Relaxed structures: CuGaSe2

The crystal structure of CuGaSe2 was changed from I-42d to P4/mmm or I41/amd. The composition was held, and the atoms and the lattice relaxed within each structure's symmetry.

CuGaSe2 (P4/mmm), unstable to distortion according to a learned potential, relaxed in PBEsol (VASP):
{"group": "P4/mmm", "cell": {"a": 3.71, "c": 5.177}, "sites": [["Cu", "1a", 0, 0, 0], ["Ga", "1d", 0.5, 0.5, 0.5], ["Se", "1b", 0, 0, 0.5], ["Se", "1c", 0.5, 0.5, 0]]}

CuGaSe2 (P4/mmm), unstable to distortion according to a learned potential, relaxed in PBE (GPAW):
{"group": "P4/mmm", "cell": {"a": 3.782, "c": 5.269}, "sites": [["Cu", "1a", 0, 0, 0], ["Ga", "1d", 0.5, 0.5, 0.5], ["Se", "1b", 0, 0, 0.5], ["Se", "1c", 0.5, 0.5, 0]]}

CuGaSe2 (I41/amd), unstable to distortion according to a learned potential, relaxed in PBEsol (VASP):
{"group": "I4_1/amd", "origin": 2, "cell": {"a": 5.205, "c": 10.504}, "sites": [["Cu", "4b", 0, 0.25, 0.375], ["Ga", "4a", 0, 0.25, 0.875], ["Se", "8e", 0, 0.25, 0.1268]]}

CuGaSe2 (I41/amd), unstable to distortion according to a learned potential, relaxed in PBE (GPAW):
{"group": "I4_1/amd", "origin": 2, "cell": {"a": 5.297, "c": 10.725}, "sites": [["Cu", "4b", 0, 0.25, 0.375], ["Ga", "4a", 0, 0.25, 0.875], ["Se", "8e", 0, 0.25, 0.1249]]}
